Relaxed structures: MnNiGaSn

In MnNiGaSn, every Ga atom was replaced by Al, Ge or In. Each began in the structure of MnNiGaSn, and the atoms and the lattice relaxed within its symmetry.

MnNiAlSn (F-43m), held on the lattice of MnNiGaSn, spin-polarized, relaxed in PBE (GPAW):
{"group": "F-43m", "cell": {"a": 6.376}, "sites": [["Al", "4c", 0.25, 0.25, 0.25], ["Mn", "4a", 0, 0, 0], ["Ni", "4d", 0.25, 0.25, 0.75], ["Sn", "4b", 0, 0, 0.5]]}
